Mo4InB2P (P-6m2)

This crystal was modelled from Nb4InB2P (P-6m2) by replacing Nb by Mo.

How was it computed?
The DFT code relaxed the cell in r2SCAN, with the DFT code's soft PAW datasets, plane waves to 500 eV, Gaussian smearing of 0.1 eV. A copy was also relaxed with the hybrid HSE06.

Computing times, on virtual CPUs of a shared AMD EPYC server
Method | k-points | One run
r2SCAN | 14×14×3 | 49 s on 1 CPU
r2SCAN+D3(BJ)+SOC | 14×14×3 | 2 min on 2 CPUs
HSE06 | 11×11×3 | 38 s on 6 CPUs
PBEsol+DMFT (w2dynamics) | 16×16×4 | not given
One run is the wall time to compute the 8-atom cell from scratch, at fixed geometry with those k-points, plus any analysis of its bands, orbitals and charges, which differs between methods. DMFT's k-points and times are for primitive cells, which can have fewer atoms, and one run covers its bands and all the iterations of its loop.

The formation energy's elemental references include orthorhombic P. The resistivity is only the part that phonons cause in a perfect, ordered crystal, by the Boltzmann equation with harmonic phonons and no thermal expansion. In tests, half of 74 compounds measured 1.1 to 2 times r2SCAN's value, or 1.2 to 2.1 times PBEsol's, in part from their defects. A quarter measured more, carbides often several times as much, and a few about a third less than was computed. The mean over directions is the inverse of the mean conductivity, and is near a polycrystal's value. HSE06 tends to make a metal's bands too wide and its moments too large, so a GGA is often nearer to measurement.

What does the calculation predict?
Property | Method and value
Formation energy (eV/atom) | r2SCAN gives −0.329, HSE06 gives −0.338
Volume per atom (Å³) | r2SCAN gives 13.94, HSE06 gives 13.70
Resistivity from phonons at 300 K (mean over directions), in μΩ cm | r2SCAN gives 31.0

It has no band gap in r2SCAN, and the states at the Fermi level are mainly Mo d. It has none in HSE06 either. Dynamical mean-field theory (PBEsol+DMFT in w2dynamics; U = 3.2 eV and J = 0.53 eV on Mo d; a static U of 2 eV on P p) describes the paramagnet at 600 K. Such results depend on U and J, and some true Mott insulators stay metals. The paramagnet is a Fermi liquid. It has a mass enhancement of 1.1 and no large unscreened d moment.

What is known of its stability?
At 0 K, r2SCAN finds no imaginary vibration in a supercell of 400 atoms.

Where are the atoms?
data_Mo4InB2P
_symmetry_space_group_name_H-M 'P-6m2'
_symmetry_Int_Tables_number 187
_cell_length_a 3.189
_cell_length_b 3.189
_cell_length_c 12.657
_cell_angle_alpha 90
_cell_angle_beta 90
_cell_angle_gamma 120
loop_
_atom_site_label
_atom_site_fract_x
_atom_site_fract_y
_atom_site_fract_z
B1 0.3333 0.6667 0.2707
P1 0 0 0.5
Mo1 0.6667 0.3333 0.371
Mo2 0 0 0.1845
In1 0.6667 0.3333 0